Relaxed structures: CdZn2S3

One point defect at a time was put into CdZn2S3: S vacancy (next to 1 Cd and 3 Zn); Zn vacancy (site 1 of 2); S interstitial. The perfect cell has 24 atoms. Its lattice was held, and the atoms relaxed.

CdZn2S3 (R3m), relaxed in r2SCAN:
{"group": "R3m", "cell": {"a": 3.908, "c": 29.14}, "sites": [["Cd", "3a", 0, 0, 0.0017], ["S", "3a", 0, 0, 0.0885], ["S", "3a", 0, 0, 0.2989], ["S", "3a", 0, 0, 0.5275], ["Zn", "3a", 0, 0, 0.2192], ["Zn", "3a", 0, 0, 0.4474]]}

CdZn2S3 (R3m), relaxed in r2SCAN+D3(BJ)-ATM:
{"group": "R3m", "cell": {"a": 3.891, "c": 29.05}, "sites": [["Cd", "3a", 0, 0, 0.0018], ["S", "3a", 0, 0, 0.0885], ["S", "3a", 0, 0, 0.2988], ["S", "3a", 0, 0, 0.5275], ["Zn", "3a", 0, 0, 0.2192], ["Zn", "3a", 0, 0, 0.4474]]}

A neutral S vacancy (next to 1 Cd and 3 Zn) in CdZn2S3 (R3m), 24-atom cell, relaxed in r2SCAN:
23
Lattice="7.8155 0 0 -3.9077 -6.7684 0 3.9077 2.2561 -9.7134" pbc="T T T"
Cd 7.564 -4.373 -8.783
S 3.905 -4.473 -7.241
S 5.821 -1.154 -7.241
S 1.954 -1.134 -7.201
Zn 7.778 -2.341 -6.568
Zn 9.819 1.194 -6.568
Zn 3.869 -2.24 -6.338
Zn 6.296 0.872 -6.286
S -1.934 -5.634 -4.191
S 0 -2.286 -4.191
S 1.994 -5.669 -4.063
S 3.902 -2.259 -3.986
Zn -0.014 -4.51 -3.396
Zn 1.905 -1.106 -3.282
Zn 3.954 -4.543 -3.245
Zn 5.906 -1.162 -3.245
S 0.005 -4.521 -1.093
S 3.891 -4.661 -0.912
S 1.658 -0.963 -0.945
S 5.977 -1.048 -0.912
Cd 1.973 -3.279 -0.156
Cd 3.822 -0.077 -0.156
Cd 5.846 -3.381 -0.065

A neutral S vacancy (next to 1 Cd and 3 Zn) in CdZn2S3 (R3m), 24-atom cell, relaxed in PBEsol:
23
Lattice="7.7611 0 0 -3.8805 -6.7213 0 3.8805 2.2404 -9.6373" pbc="T T T"
Cd 7.507 -4.34 -8.701
S 3.881 -4.438 -7.195
S 5.779 -1.151 -7.195
S 1.943 -1.128 -7.151
Zn 7.726 -2.321 -6.523
Zn 9.748 1.182 -6.523
Zn 3.846 -2.226 -6.291
Zn 6.239 0.873 -6.248
S -1.92 -5.597 -4.158
S 0.001 -2.268 -4.158
S 1.979 -5.629 -4.027
S 3.876 -2.243 -3.948
Zn -0.013 -4.479 -3.369
Zn 1.891 -1.098 -3.254
Zn 3.928 -4.514 -3.22
Zn 5.868 -1.154 -3.22
S 0.009 -4.492 -1.077
S 3.866 -4.641 -0.894
S 5.947 -1.036 -0.894
S 1.629 -0.946 -0.926
Cd 1.964 -3.252 -0.159
Cd 3.794 -0.083 -0.159
Cd 5.805 -3.357 -0.066

A neutral S vacancy (next to 1 Cd and 3 Zn) in CdZn2S3 (R3m), 24-atom cell, relaxed in r2SCAN+D3(BJ)-ATM:
23
Lattice="7.7823 0 0 -3.8911 -6.7396 0 3.8911 2.2465 -9.6833" pbc="T T T"
Cd 7.541 -4.359 -8.753
S 3.89 -4.449 -7.22
S 5.793 -1.153 -7.22
S 1.941 -1.126 -7.176
Zn 7.742 -2.35 -6.553
Zn 9.792 1.201 -6.553
Zn 3.849 -2.228 -6.317
Zn 6.266 0.87 -6.27
S -1.926 -5.609 -4.182
S -0.001 -2.276 -4.182
S 1.984 -5.644 -4.051
S 3.884 -2.248 -3.969
Zn -0.014 -4.491 -3.386
Zn 1.893 -1.099 -3.273
Zn 3.938 -4.524 -3.235
Zn 5.882 -1.156 -3.235
S 0.007 -4.503 -1.091
S 3.875 -4.647 -0.907
S 1.642 -0.954 -0.94
S 5.957 -1.041 -0.907
Cd 1.966 -3.264 -0.151
Cd 3.805 -0.079 -0.151
Cd 5.822 -3.367 -0.059

A neutral Zn vacancy (site 1 of 2) in CdZn2S3 (R3m), 24-atom cell, relaxed in r2SCAN:
{"group": "R3m", "cell": {"a": 7.815, "c": 29.14}, "sites": [["Cd", "3a", 0, 0, 0.9977], ["Cd", "9b", 0.175, 0.35, 0.3323], ["S", "3a", 0, 0, 0.4712], ["S", "3a", 0, 0, 0.7085], ["S", "3a", 0, 0, 0.9108], ["S", "9b", 0.1674, 0.3347, 0.2452], ["S", "9b", 0.1679, 0.3358, 0.0336], ["S", "9b", 0.1708, 0.3416, 0.8056], ["Zn", "3a", 0, 0, 0.5515], ["Zn", "9b", 0.0053, 0.5027, 0.7808], ["Zn", "9b", 0.1676, 0.3352, 0.8845]]}

A neutral Zn vacancy (site 1 of 2) in CdZn2S3 (R3m), 24-atom cell, relaxed in PBEsol:
{"group": "R3m", "cell": {"a": 7.761, "c": 28.912}, "sites": [["Cd", "3a", 0, 0, 0.9978], ["Cd", "9b", 0.1759, 0.3517, 0.3324], ["S", "3a", 0, 0, 0.471], ["S", "3a", 0, 0, 0.7099], ["S", "3a", 0, 0, 0.9109], ["S", "9b", 0.1674, 0.3347, 0.2453], ["S", "9b", 0.1682, 0.3363, 0.0335], ["S", "9b", 0.1688, 0.3376, 0.8051], ["Zn", "3a", 0, 0, 0.5514], ["Zn", "9b", 0.0064, 0.5032, 0.7809], ["Zn", "9b", 0.1675, 0.3349, 0.8844]]}

A neutral Zn vacancy (site 1 of 2) in CdZn2S3 (R3m), 24-atom cell, relaxed in r2SCAN+D3(BJ)-ATM:
{"group": "R3m", "cell": {"a": 7.782, "c": 29.05}, "sites": [["Cd", "3a", 0, 0, 0.9977], ["Cd", "9b", 0.1755, 0.351, 0.3323], ["S", "3a", 0, 0, 0.4712], ["S", "3a", 0, 0, 0.7094], ["S", "3a", 0, 0, 0.9108], ["S", "9b", 0.1673, 0.3346, 0.2452], ["S", "9b", 0.168, 0.336, 0.0337], ["S", "9b", 0.1695, 0.3391, 0.8054], ["Zn", "3a", 0, 0, 0.5514], ["Zn", "9b", 0.0057, 0.5028, 0.7809], ["Zn", "9b", 0.1674, 0.3349, 0.8844]]}

A neutral S interstitial in CdZn2S3 (R3m), 24-atom cell, relaxed in r2SCAN:
25
Lattice="7.8155 0 0 -3.9077 -6.7684 0 3.9077 2.2561 -9.7134" pbc="T T T"
Cd 5.756 -1.277 -9.604
Cd 9.685 -1.088 -9.604
Cd 11.611 2.236 -9.626
S 7.474 1.143 -7.841
S 4.796 -4.009 -7.429
S 0.225 -4.491 -7.138
S 5.838 -1.231 -7.09
S 2.032 -1.091 -7.087
Zn 7.864 -2.238 -6.456
Zn 3.87 -2.234 -6.306
Zn 5.824 0.979 -6.302
Zn 10.049 1.19 -6.318
S -0.076 -2.339 -4.155
S -1.976 -5.697 -4.038
S 1.947 -5.678 -4.022
S 3.858 -2.308 -4.012
Zn 1.842 -1.219 -3.432
Zn 5.86 -1.196 -3.357
Zn 3.899 -4.553 -3.285
Zn -0.03 -4.534 -3.321
S 1.583 -1.372 -1.169
S 5.793 -1.15 -1.066
S -0.137 -4.55 -1.019
S 3.863 -4.535 -0.963
Cd 3.591 -0.165 -0.531

A neutral S interstitial in CdZn2S3 (R3m), 24-atom cell, relaxed in PBEsol:
25
Lattice="7.7611 0 0 -3.8805 -6.7213 0 3.8805 2.2404 -9.6373" pbc="T T T"
Cd 7.638 -4.493 -9.551
Cd 5.718 -1.288 -9.536
Cd 9.632 -1.076 -9.528
S 7.454 1.107 -7.771
S 4.783 -3.949 -7.397
S 0.23 -4.455 -7.09
S 5.811 -1.22 -7.047
S 2.019 -1.069 -7.033
Zn 7.819 -2.22 -6.413
Zn 3.841 -2.213 -6.258
Zn 5.795 0.985 -6.254
Zn 9.974 1.198 -6.272
S -0.078 -2.327 -4.122
S -1.967 -5.656 -4.005
S 1.931 -5.639 -3.984
S 3.831 -2.288 -3.975
Zn 1.828 -1.207 -3.408
Zn -0.033 -4.507 -3.29
Zn 3.869 -4.52 -3.261
Zn 5.819 -1.186 -3.327
S 1.539 -1.384 -1.157
S -0.14 -4.541 -0.998
S 3.848 -4.499 -0.953
S 5.737 -1.135 -1.047
Cd 3.532 -0.19 -0.513

A neutral S interstitial in CdZn2S3 (R3m), 24-atom cell, relaxed in r2SCAN+D3(BJ)-ATM:
25
Lattice="7.7823 0 0 -3.8911 -6.7396 0 3.8911 2.2465 -9.6833" pbc="T T T"
Cd 7.665 -4.513 -9.589
Cd 5.727 -1.278 -9.566
Cd 9.64 -1.073 -9.567
S 7.45 1.127 -7.826
S 4.783 -3.992 -7.422
S 0.237 -4.468 -7.114
S 5.813 -1.225 -7.062
S 2.03 -1.084 -7.061
Zn 7.835 -2.224 -6.439
Zn 3.855 -2.236 -6.284
Zn 5.813 0.978 -6.278
Zn 10.014 1.188 -6.298
S -0.078 -2.33 -4.146
S -1.968 -5.673 -4.027
S 1.942 -5.653 -4.006
S 3.841 -2.301 -3.998
Zn 1.833 -1.214 -3.426
Zn -0.028 -4.514 -3.311
Zn 3.885 -4.535 -3.27
Zn 5.835 -1.191 -3.347
S 1.559 -1.377 -1.17
S 5.759 -1.138 -1.065
S -0.144 -4.526 -1.016
S 3.846 -4.514 -0.957
Cd 3.556 -0.163 -0.538
